Relaxed structures: Ga3AlAs4

Films of Ga3AlAs4 with (010) faces were cut to different thicknesses. Each has the bulk's composition, and bare surfaces. Indices refer to the conventional cell of the ordered crystal (Cm). On the cubic axes of the simpler crystal in which Al and Ga aren't told apart, (010) is of the type {110}. The in-plane lattice was held at the bulk's, and all atoms relaxed.

The (010) surface of Ga3AlAs4 (Cm), 4.1 Å film, relaxed in PBE (GPAW):
16
Lattice="7.0519 0 0 -2.3592 13.2985 0 0 0 15.0376" pbc="T T F"
As 6.048 4.272 6.245
As 3.697 7.602 6.24
As 1.365 0.956 6.264
As 1.346 10.951 6.252
Ga 1 3.207 7.238
Ga 5.693 6.518 7.235
Ga 3.337 9.843 7.23
Al 0.984 13.17 7.262
Ga 4.517 3.194 7.808
Al 2.164 6.521 7.776
Ga -0.179 9.856 7.8
Ga 4.513 13.167 7.802
As 4.877 0.952 8.797
As 2.526 4.302 8.786
As 0.185 7.605 8.774
As 4.868 10.921 8.793

The (010) surface of Ga3AlAs4 (Cm), 6.1 Å film, relaxed in PBE (GPAW):
24
Lattice="7.0519 0 0 -2.3592 13.2985 0 0 0 17.0752" pbc="T T F"
As 1.166 0.809 6.261
As 5.851 4.135 6.262
As 3.493 7.463 6.276
As 1.14 10.804 6.257
Ga 1.004 3.197 6.877
Ga 5.693 6.522 6.893
Ga 3.332 9.853 6.883
Al 0.989 13.171 6.904
Ga 0.241 0.154 8.538
As 4.874 0.941 8.538
Ga 4.914 3.478 8.538
As 2.519 4.293 8.538
Al 2.569 6.81 8.538
As 0.184 7.605 8.538
Ga 0.215 10.141 8.538
As 4.865 10.929 8.538
Ga 1.004 3.197 10.199
Ga 5.693 6.522 10.183
Ga 3.332 9.853 10.193
Al 0.989 13.171 10.171
As 1.166 0.809 10.815
As 5.851 4.135 10.813
As 3.493 7.463 10.799
As 1.14 10.804 10.818

The (010) surface of Ga3AlAs4 (Cm), 8.2 Å film, relaxed in PBE (GPAW):
32
Lattice="7.0519 0 0 -2.3592 13.2985 0 0 0 19.1128" pbc="T T F"
As 1.163 0.81 6.245
As 5.851 4.134 6.239
As 3.5 7.467 6.244
As 1.142 10.803 6.236
Ga 0.953 3.163 6.98
Ga 5.646 6.486 6.99
Ga 3.285 9.819 6.983
Al 0.929 13.128 7.014
Ga 0.134 0.091 8.416
Ga 4.821 3.412 8.409
Al 2.488 6.75 8.402
Ga 0.122 10.068 8.408
As 4.811 0.904 8.606
As 2.462 4.257 8.595
As 0.131 7.561 8.592
As 4.809 10.886 8.6
As 1.31 0.912 10.521
As 5.988 4.237 10.513
As 3.631 7.553 10.507
As 1.282 10.906 10.518
Al 3.667 0.1 10.71
Ga 1.302 3.419 10.705
Ga -1.045 6.74 10.697
Ga 3.641 10.061 10.703
Ga 4.465 3.169 12.13
Al 2.109 6.479 12.099
Ga -0.227 9.813 12.133
Ga 4.467 13.136 12.123
As 4.68 0.818 12.869
As 2.322 4.154 12.877
As -0.017 7.459 12.867
As 4.672 10.783 12.874

The (010) surface of Ga3AlAs4 (Cm), 10.2 Å film, relaxed in PBE (GPAW):
40
Lattice="7.0519 0 0 -2.3592 13.2985 0 0 0 21.1504" pbc="T T F"
As 1.127 0.783 6.263
As 5.817 4.11 6.264
As 3.46 7.436 6.277
As 1.103 10.774 6.258
Ga 0.93 3.144 6.954
Ga 5.621 6.469 6.972
Ga 3.257 9.799 6.96
Al 0.908 13.111 6.983
Ga 0.126 0.085 8.462
As 4.805 0.901 8.543
Ga 4.814 3.408 8.462
As 2.456 4.248 8.542
Al 2.471 6.739 8.46
As 0.119 7.559 8.545
Ga 0.111 10.064 8.459
As 4.8 10.882 8.544
Al 3.628 0.072 10.575
As 1.262 0.876 10.575
Ga 1.264 3.386 10.575
As 5.944 4.203 10.575
Ga -1.091 6.715 10.575
As 3.579 7.518 10.575
Ga 3.6 10.032 10.575
As 1.234 10.873 10.575
As 4.805 0.901 12.608
As 2.456 4.248 12.608
As 0.119 7.559 12.605
As 4.8 10.882 12.606
Ga 0.126 0.085 12.689
Ga 4.814 3.408 12.689
Al 2.471 6.739 12.691
Ga 0.111 10.064 12.691
Ga 0.93 3.144 14.196
Ga 5.621 6.469 14.179
Ga 3.257 9.799 14.191
Al 0.908 13.111 14.167
As 1.127 0.783 14.887
As 5.817 4.11 14.887
As 3.46 7.436 14.873
As 1.103 10.774 14.893
